Relaxed structures: CdHg3Te4

In CdHg3Te4, every Cd atom was replaced by Mg, Zn or Pb. Each began in the structure of CdHg3Te4, and the atoms and the lattice relaxed within its symmetry.

CdHg3Te4 (Cm), relaxed in PBEsol (Quantum ESPRESSO):
{"group": "Cm", "cell": {"a": 17.082, "b": 4.607, "c": 7.972, "beta": 117.81}, "sites": [["Cd", "2a", 0.2503, 0.5, 0.0832], ["Hg", "2a", 0.0004, 0, 0.6677], ["Hg", "2a", 0.2498, 0, 0.5828], ["Hg", "2a", 0.4998, 0, 0.1665], ["Te", "2a", 0.1872, 0.5, 0.3529], ["Te", "2a", 0.1879, 0, 0.8554], ["Te", "2a", 0.4372, 0, 0.7704], ["Te", "2a", 0.4373, 0.5, 0.2711]]}

CdHg3Te4 (Cm), relaxed in PBE (CP2K):
{"group": "Cm", "cell": {"a": 17.466, "b": 4.71, "c": 8.151, "beta": 117.82}, "sites": [["Cd", "2a", 0.25, 0.5, 0.0833], ["Hg", "2a", 0.0009, 0, 0.6679], ["Hg", "2a", 0.2499, 0, 0.5825], ["Hg", "2a", 0.4995, 0, 0.1663], ["Te", "2a", 0.1871, 0.5, 0.3526], ["Te", "2a", 0.1883, 0, 0.8561], ["Te", "2a", 0.4369, 0.5, 0.2709], ["Te", "2a", 0.4374, 0, 0.7704]]}

MgHg3Te4 (Cm), relaxed in PBEsol (Quantum ESPRESSO):
{"group": "Cm", "cell": {"a": 17.028, "b": 4.604, "c": 7.944, "beta": 117.8}, "sites": [["Hg", "2a", 0.0014, 0, 0.6684], ["Hg", "2a", 0.25, 0, 0.5819], ["Hg", "2a", 0.4995, 0, 0.1682], ["Mg", "2a", 0.2492, 0.5, 0.0809], ["Te", "2a", 0.1872, 0.5, 0.3511], ["Te", "2a", 0.1893, 0, 0.8585], ["Te", "2a", 0.4355, 0.5, 0.2699], ["Te", "2a", 0.4378, 0, 0.771]]}

ZnHg3Te4 (Cm), relaxed in PBE (CP2K):
{"group": "Cm", "cell": {"a": 17.181, "b": 4.623, "c": 8.013, "beta": 117.63}, "sites": [["Hg", "2a", 0.0085, 0, 0.6765], ["Hg", "2a", 0.2481, 0, 0.5771], ["Hg", "2a", 0.4945, 0, 0.1616], ["Te", "2a", 0.1851, 0.5, 0.3364], ["Te", "2a", 0.1971, 0, 0.8768], ["Te", "2a", 0.429, 0.5, 0.2686], ["Te", "2a", 0.4373, 0, 0.7664], ["Zn", "2a", 0.2504, 0.5, 0.0867]]}

Hg3PbTe4 (Cm), relaxed in PBE (CP2K):
{"group": "Cm", "cell": {"a": 17.004, "b": 4.622, "c": 7.864, "beta": 102.74}, "sites": [["Hg", "2a", 0.0331, 0, 0.3359], ["Hg", "2a", 0.2483, 0.5, 0.4368], ["Hg", "2a", 0.4531, 0, 0.7075], ["Pb", "2a", 0.2356, 0, 0.0286], ["Te", "2a", 0.0479, 0, 0.704], ["Te", "2a", 0.0948, 0.5, 0.1903], ["Te", "2a", 0.2855, 0, 0.665], ["Te", "2a", 0.3517, 0.5, 0.1819]]}

MgHg3Te4 (Cm), held on the lattice of CdHg3Te4, relaxed in PBEsol (Quantum ESPRESSO):
{"group": "Cm", "cell": {"a": 17.08, "b": 4.61, "c": 7.969, "beta": 117.8}, "sites": [["Hg", "2a", 0.0015, 0, 0.6688], ["Hg", "2a", 0.2501, 0, 0.5817], ["Hg", "2a", 0.4995, 0, 0.1682], ["Mg", "2a", 0.2493, 0.5, 0.081], ["Te", "2a", 0.1871, 0.5, 0.3507], ["Te", "2a", 0.1892, 0, 0.8579], ["Te", "2a", 0.4356, 0.5, 0.2705], ["Te", "2a", 0.4377, 0, 0.7713]]}
